Hexagonal LiLuZn from first principles

LiLuZn was modelled from MgLaZn (P-62m) by replacing La by Lu, then replacing Mg by Li.

Method
Structure relaxed by PBEsol in a DFT program. Relaxed separately: the hybrid HSE06, the machine-learned potential SevenNet-l3i5 and r2SCAN.

Computing times, on virtual CPUs of a shared AMD EPYC server
Method | k-points | One run
PBEsol | 5×5×7 | 33 s on 1 CPU
r2SCAN | 5×5×7 | 44 s on 1 CPU
HISS | 5×5×7 | 83 s on 6 CPUs
HSE06 | 5×5×7 | 92 s on 6 CPUs
SevenNet-l3i5 | n/a | under 1 s on 1 CPU
One run is the wall time to compute the 9-atom cell from scratch, at fixed geometry with those k-points, plus any analysis of its bands, orbitals and charges, which differs between methods.

PBEsol: This metal's shear constants change too much with the k-mesh or smearing to give. HSE06 tends to make a metal's bands too wide and its moments too large, so a GGA is often nearer to measurement. The density of states is a broadened average over interpolated bands, and can be 20% or more from the value at the Fermi level itself.

Structure
The crystal is hexagonal (P-62m). Its primitive cell in fractional coordinates:
a, b, c = 6.678, 6.678, 4.505 Å; α, β, γ = 90°, 90°, 120°
Li 0 0.2331 0.5
Li 0.2331 0 0.5
Li 0.7669 0.7669 0.5
Zn 0 0 0
Zn 0.6667 0.3333 0.5
Zn 0.3333 0.6667 0.5
Lu 0 0.5703 0
Lu 0.5703 0 0
Lu 0.4297 0.4297 0

Properties
Property | PBEsol | HSE06 | SevenNet-l3i5 | r2SCAN
Formation energy (eV/atom) | −0.137 | −0.165 | −0.212 | −0.172
Volume per atom (Å³) | 19.33 | 20.76 | 20.09 | 19.94
Bulk modulus (GPa) | 49 | n/a | 51 | 50
Density of states at E_F (states/eV per atom) | 0.82 | 0.57 | n/a | 0.72
Highest phonon at Γ (cm⁻¹) | 420 | 393 | 427 | 411

It has no band gap in PBEsol. It has none in HISS or HSE06 either.

Stability
At 0 K, PBEsol finds no imaginary vibration at the zone centre.